Relaxed structures: GaAlAsSb

The amount of Ti in strained GaAlAsSb was varied, by putting it in place of one Al atom in cells of 32 and 16 atoms. In each cell the atoms and the lattice normal to the strained plane relaxed.

Ti substituting for Al in GaAlAsSb (Pmm2), under -3% of biaxial strain in the (001) plane ({001} on the underlying tetragonal axes), 12.5% Ti, spin-polarized, relaxed in PBE (GPAW):
{"group": "Fmm2", "cell": {"a": 16.413, "b": 16.442, "c": 12.37}, "sites": [["Al", "4a", 0, 0, 0.0073], ["Al", "8b", 0.25, 0.25, 0.0096], ["Al", "8c", 0, 0.2454, 0.5082], ["Al", "8d", 0.2499, 0, 0.5086], ["As", "8d", 0.1249, 0, 0.122], ["As", "8d", 0.1282, 0, 0.6291], ["As", "16e", 0.125, 0.2487, 0.6234], ["Ga", "16e", 0.1256, 0.1256, 0.2382], ["Ga", "16e", 0.1266, 0.1257, 0.7446], ["Sb", "8c", 0, 0.1195, 0.3701], ["Sb", "8c", 0, 0.1274, 0.8758], ["Sb", "16e", 0.2481, 0.1256, 0.376], ["Ti", "4a", 0, 0, 0.5172]]}

Ti substituting for Al in GaAlAsSb (Pmm2), under -3% of biaxial strain in the (001) plane ({001} on the underlying tetragonal axes), 25% Ti, spin-polarized, relaxed in PBE (GPAW):
16
Lattice="8.2067 0 0 0 -8.2209 0 4.1034 -4.1105 -6.2098" pbc="T T T"
Sb 8.207 -10.218 -4.663
Sb 8.207 -6.224 -4.663
Sb 4.103 -10.284 -4.635
Sb 4.103 -6.157 -4.635
Ga 2.036 -6.172 -2.992
Ga 6.171 -6.172 -2.992
Ga 2.036 -2.049 -2.992
Ga 6.171 -2.049 -2.992
As 1.984 -4.11 -1.567
As 6.223 -4.11 -1.567
As 2.046 -8.221 -1.528
As 6.161 -8.221 -1.528
Ti 4.103 -4.11 -0.232
Al 4.103 -8.221 -0.107
Al 8.207 -8.221 -0.095
Al 8.207 -4.11 -0.069
